Computed properties of TiPdSi4 (R-3m)

This crystal was derived from TiNiSi4 (R-3m; itself made from NiSi2 by substitution) by replacing Ni by Pd.

How was it computed?
PBEsol: plane-wave DFT (Quantum ESPRESSO), gave the structure
PET-OMat-S: machine-learned potential, relaxed for itself

Computing times, on virtual CPUs of a shared server
Method | k-points | One run
PBEsol (Quantum ESPRESSO) | 13×13×13 | 4.9 min on 8 CPUs
PET-OMat-S | n/a | under 1 s on 1 CPU
One run is the wall time to compute the 6-atom cell from scratch, at fixed geometry with those k-points, plus any analysis of its bands, orbitals and charges, which differs between methods.

The density of states is a broadened average over interpolated bands, and can be 20% or more from the value at the Fermi level itself.

Where are the atoms?
The crystal is trigonal (R-3m). Its primitive cell in extended XYZ format, in Å:
6
Lattice="-1.8478 -3.2006 0 3.6957 0 0 -1.8478 1.0669 7.9611" pbc="T T T"
Si -1.848 -1.067 6.606
Si 0 -2.134 5.462
Si 0 0 2.499
Si 1.848 -1.067 1.355
Ti -1.848 -1.067 3.981
Pd 0 0 0

What is known of its stability?
At 0 K, PET-OMat-S finds no imaginary vibration in a supercell of 24 atoms.

What does the calculation predict?
Method | Formation energy (eV/atom) | Volume per atom (Å³) | Bulk modulus (GPa) | Density of states at E_F (states/eV per atom)
PBEsol | −0.365 | 15.69 | n/a | 0.30
PET-OMat-S | −0.304 | 16.17 | 114 | n/a

It has no band gap in PBEsol.